Computed properties of In6Al (C2/m)

The starting structure is that of In (I4/mmm), with 1/7 of the In replaced by Al in one ordered arrangement.

The geometry is from PBE (our DFT code, 420 eV cutoff) under symmetry constraints. Values from the machine-learned potential PET-MAD-S 1.6 and r2SCAN (our DFT code) follow a separate relaxation.

Computing times, on virtual CPUs of a shared Intel Xeon (Granite Rapids) server
Method | k-points | One run
PBE (our DFT code) | 11×11×4 | 2.6 min on 2 CPUs
r2SCAN (our DFT code) | 11×11×4 | 85 s on 4 CPUs
PET-MAD-S 1.6 | n/a | under 1 s on 1 CPU
One run is the wall time to compute the 7-atom cell from scratch, at fixed geometry with those k-points, plus any analysis of its bands, orbitals and charges, which differs between methods.

The density of states is a broadened average over interpolated bands, and can be 20% or more from the value at the Fermi level itself.

The crystal is monoclinic (C2/m). Its primitive cell in extended XYZ format, in Å:
7
Lattice="5.827 -1.6656 0.1567 5.827 1.6656 0.1567 -0.4418 0 9.396" pbc="T T T"
Al 5.827 0 0.157
In 10.355 0 7.228
In 0.857 0 2.481
In 7.167 0 5.484
In 1.849 0 8.175
In 9.363 0 1.534
In 4.045 0 4.225

Property | PBE | PET-MAD-S 1.6 | r2SCAN
Formation energy (eV/atom) | 0.060 | 0.065 | 0.066
Volume per atom (Å³) | 26.09 | 24.78 | 25.37
Density of states at E_F (states/eV per atom) | 0.46 | n/a | 0.40
Highest phonon at Γ (cm⁻¹) | 176 | 201 | n/a

It has no band gap in PBE, and the states at the Fermi level are mainly In p and In s. Local-orbital PBEsol in the program SIESTA has no result, as its relaxation didn't settle in 14 steps.

At 0 K, PBE finds no imaginary vibration at the zone centre, though PET-MAD-S 1.6 finds almost no stiffness against one strain. In PBE it is unstable against its elements.